Relaxed structures: FeRh2Co

Films of FeRh2Co with (100) faces were cut to different thicknesses. Each has the bulk's composition, and bare surfaces. The in-plane lattice was held at the bulk's, and all atoms relaxed.

The (100) surface of FeRh2Co (I-4m2), 3.6 Å film, spin-polarized, relaxed in PBEsol:
8
Lattice="7.3863 0 0 0 3.6392 0 0 0 14.8196" pbc="T T F"
Rh 5.573 0 6.39
Fe 3.583 1.82 6.547
Rh 0.115 1.82 6.57
Co 1.808 0 6.784
Co 5.501 1.82 8.036
Rh 3.808 0 8.249
Fe 7.276 0 8.273
Rh 1.88 1.82 8.43

The (100) surface of FeRh2Co (I-4m2), 5.5 Å film, spin-polarized, relaxed in PBEsol:
12
Lattice="7.3863 0 0 0 3.6392 0 0 0 16.6393" pbc="T T F"
Rh 5.544 0 6.52
Rh 0.019 1.82 6.521
Fe 3.701 1.82 6.522
Co 1.819 0 6.566
Rh 3.699 0 8.32
Fe 7.382 0 8.32
Rh 1.857 1.82 8.32
Co 5.52 1.82 8.32
Co 1.819 0 10.074
Rh 5.544 0 10.119
Rh 0.019 1.82 10.118
Fe 3.701 1.82 10.117

The (100) surface of FeRh2Co (I-4m2), 7.3 Å film, spin-polarized, relaxed in PBEsol:
16
Lattice="7.3863 0 0 0 3.6392 0 0 0 18.459" pbc="T T F"
Rh 5.545 0 6.52
Rh 0.024 1.82 6.537
Fe 3.714 1.82 6.539
Co 1.793 0 6.601
Rh 3.696 0 8.279
Fe 7.374 0 8.3
Rh 1.848 1.82 8.324
Co 5.553 1.82 8.278
Rh 5.541 0 10.135
Co 1.86 0 10.181
Rh 0.002 1.82 10.18
Fe 3.68 1.82 10.159
Fe 0.02 0 11.92
Rh 3.717 0 11.922
Rh 1.852 1.82 11.939
Co 5.486 1.82 11.858
